Relaxed structures: SrCaNi4As4

A uniaxial stress strained SrCaNi4As4 along [100]. Positive strain is tensile. Indices refer to the conventional cell of the ordered crystal (C2/m). On the tetragonal axes of the simpler crystal in which Ca and Sr aren't told apart, [100] is of the type <101>. The atoms and the rest of the lattice relaxed, so that the only stress is the imposed one.

SrCaNi4As4 (C2/m), +1% uniaxial strain along [100], relaxed in PBEsol (VASP):
{"group": "C2/m", "cell": {"a": 10.868, "b": 4.073, "c": 8.155, "beta": 112.52}, "sites": [["As", "4i", 0.133, 0.5, 0.8209], ["As", "4i", 0.136, 0.5, 0.3187], ["Ca", "2a", 0, 0, 0], ["Ni", "4i", 0.2493, 0, 0.3672], ["Ni", "4i", 0.2496, 0.5, 0.1264], ["Sr", "2c", 0, 0, 0.5]]}

SrCaNi4As4 (C2/m), +2% uniaxial strain along [100], relaxed in PBEsol (VASP):
{"group": "C2/m", "cell": {"a": 10.975, "b": 4.062, "c": 8.145, "beta": 112.64}, "sites": [["As", "4i", 0.1333, 0.5, 0.8215], ["As", "4i", 0.1363, 0.5, 0.3194], ["Ca", "2a", 0, 0, 0], ["Ni", "4i", 0.2493, 0, 0.3658], ["Ni", "4i", 0.2495, 0.5, 0.1277], ["Sr", "2c", 0, 0, 0.5]]}

SrCaNi4As4 (C2/m), +3% uniaxial strain along [100], relaxed in PBEsol (VASP):
{"group": "C2/m", "cell": {"a": 11.083, "b": 4.051, "c": 8.134, "beta": 112.71}, "sites": [["As", "4i", 0.1337, 0.5, 0.8217], ["As", "4i", 0.1365, 0.5, 0.3196], ["Ca", "2a", 0, 0, 0], ["Ni", "4i", 0.2494, 0, 0.3652], ["Ni", "4i", 0.2494, 0.5, 0.1284], ["Sr", "2c", 0, 0, 0.5]]}

SrCaNi4As4 (C2/m), +3% uniaxial strain along [100], other dimensions held, relaxed in PBEsol (VASP):
{"group": "C2/m", "cell": {"a": 11.083, "b": 4.083, "c": 8.2, "beta": 112.96}, "sites": [["As", "4i", 0.135, 0.5, 0.8236], ["As", "4i", 0.1378, 0.5, 0.322], ["Ca", "2a", 0, 0, 0], ["Ni", "4i", 0.2489, 0, 0.3624], ["Ni", "4i", 0.2493, 0.5, 0.1304], ["Sr", "2c", 0, 0, 0.5]]}
